Crystal record: TmFeSb3 (Pbcm)

The starting structure is that of PrCrSb3 (Pbcm), with Pr replaced by Tm, and Cr replaced by Fe.

VASP relaxed the atoms and the lattice in PBE, with PBE PAW potentials (Fe_pv, Sb, Tm_3), a 520 eV cutoff, Gaussian smearing of 0.1 eV and 2×4×5 k-points along the computed cell's own vectors. The spins are collinear and spin–orbit coupling is left out, so no moment has an orbital part. An atom's moment is the part within a sphere round it, so the atoms' moments needn't add up to the cell's. In a test, such moments on V to Ni lay typically 0.2 to 0.4 μB from measured ordered moments. In a test, a search of spin orders like the one below ended with antiparallel spins for three in four known antiferromagnets, and with parallel ones for seven in eight ferromagnets.

Computing times, on virtual CPUs of a shared Intel Xeon server
Method | k-points | Work | Runs | Total CPU time
PBE (VASP) | 2×4×5 | 1 cell of 20 atoms, relaxed | 5 | 4.6 h
A total includes any relaxation, mostly from another method's geometry, and further runs for band edges, spin states, other properties or references, whose cells and meshes can differ.

The 4f electrons of Tm are frozen in the core, as in Tm³⁺, so no computed moment includes theirs. By Hund's rules the free ion has 7 μB, from spin and orbit together, and a crystal's field can lower that. The PBE formation energy is against the pure elements, each relaxed by the same method, and has no fitted corrections. In a test on known compounds, such values lay typically 0.05 eV per atom from measured enthalpies, and over 0.18 in one case of ten. It doesn't show whether the crystal is stable against other compounds.

The crystal is orthorhombic (Pbcm). Its 20-atom cell in extended XYZ format, in Å:
20
Lattice="12.3312 0 0 0 6.0706 0 0 0 6.0041" pbc="T T T"
Fe 1.254 1.518 0
Fe 11.077 4.553 0
Fe 11.077 4.553 3.002
Fe 1.254 1.518 3.002
Sb 6.142 1.518 0
Sb 6.189 4.553 0
Sb 6.189 4.553 3.002
Sb 6.142 1.518 3.002
Sb 11.639 2.464 4.503
Sb 0.692 3.606 1.501
Sb 0.692 5.5 4.503
Sb 11.639 0.571 1.501
Sb 9.579 0.046 4.503
Sb 2.752 6.024 1.501
Sb 2.752 3.082 4.503
Sb 9.579 2.989 1.501
Tm 8.579 3.063 4.503
Tm 3.752 3.008 1.501
Tm 3.752 0.027 4.503
Tm 8.579 6.043 1.501

Spin moments in μB, without the 4f electrons of Tm, in the same order of atoms:
PBE: 1.24 1.24 1.24 1.24 0.01 0.01 0.01 0.01 −0.05 −0.05 −0.05 −0.05 −0.01 −0.01 −0.01 −0.01 0.00 0.00 0.00 0.00

Net spin moment of the 20-atom cell, without the 4f electrons of Tm: PBE gives 4.57 μB
Formation energy: PBE gives −0.400 eV/atom
Volume: PBE gives 22.47 Å³ per atom

In PBE the state given has parallel spins, and no gap or one of under 0.1 eV. Its spins started with sizes of 3 μB on Fe. The crystal was first relaxed from a start with parallel spins, and two other patterns of signs were then tried at that geometry. The first state is the one given. The nearest other had antiparallel spins that cancel, and lay within 1 meV per atom of Fe of it, above or below. So small a difference leaves the true order open. The relaxation kept the symmetry of the atoms and their starting spins. Any distortions of under 0.02 Å were then averaged out.